WPtAl (P4/nmm)

This crystal was derived from WPtCu (P4/nmm) by replacing Cu by Al.

We optimised the atoms and lattice with plane-wave r2SCAN in our DFT code, keeping the symmetry. For comparison we relaxed it with PBEsol (our DFT code).

Computing times, on virtual CPUs of a shared AMD EPYC server
Method | k-points | One run
r2SCAN (our DFT code) | 13×13×3 | 50 s on 1 CPU
PBEsol (our DFT code) | 13×13×3 | 30 s on 1 CPU
SCAN+rVV10 (VASP) | 13×13×3 | not given
LAK (VASP) | 13×13×3 | not given
HISS+SOC (our DFT code) | 11×11×3 | 1.8 min on 12 CPUs
HSE06 (our DFT code) | 11×11×3 | 43 s on 4 CPUs
One run is the wall time to compute the 6-atom cell from scratch, at fixed geometry with those k-points, plus any analysis of its bands, orbitals and charges, which differs between methods.

The plasma energy is the unscreened one, from the bands' slopes on the Fermi surface, which was sampled on a fine grid of its own, and not on the k-mesh. It is not the plasmon's energy, which is shifted by transitions between bands. Among metals that have been measured, Drude fits to optical data mostly come within 10% of such values for simple and noble metals. They are up to about 40% lower for transition metals and their compounds, and lower still for strongly correlated ones. The mean over directions is a root mean square, and can be far from the value in any one direction: here the values in the basal plane and along c differ by a factor of up to 1.7. Spin-orbit coupling can matter with Pt and W: in tests on metals with 5d elements, it lowered the plasma energy by 5% typically and 17% at most. The resistivity is only the part that phonons cause in a perfect, ordered crystal, by the Boltzmann equation with harmonic phonons and no thermal expansion. In tests, half of 74 compounds measured 1.1 to 2 times r2SCAN's value, or 1.2 to 2.1 times PBEsol's, in part from their defects. A quarter measured more, carbides often several times as much, and a few about a third less than was computed. Spin-orbit coupling is left out, and can matter with Pt or W: in tests with Ta, W, Re, Ir and Pt, leaving it out put the resistivity 4 to 36% low. The mean over directions is the inverse of the mean conductivity, and is near a polycrystal's value.

The crystal is tetragonal (P4/nmm). Its primitive cell in extended XYZ format, in Å:
6
Lattice="2.7499 0 0 0 2.7499 0 0 0 12.0572" pbc="T T T"
Al 1.375 0 4.982
Al 0 1.375 7.075
W 1.375 0 1.095
W 0 1.375 10.962
Pt 1.375 0 8.962
Pt 0 1.375 3.095

Method | Formation energy (eV/atom) | Volume per atom (Å³) | Resistivity from phonons at 300 K (mean over directions), in μΩ cm | Drude plasma energy (mean over directions), in eV
r2SCAN | −0.333 | 15.20 | 15.2 | 5.42
PBEsol | −0.338 | 15.08 | 13.5 | 5.38

It has no band gap in r2SCAN. It has none in HISS+SOC or HSE06 either.

At 0 K, r2SCAN finds no imaginary vibration in a supercell of 300 atoms, though the machine-learned potential PET-OMat-S finds a vibration that is very soft or unstable.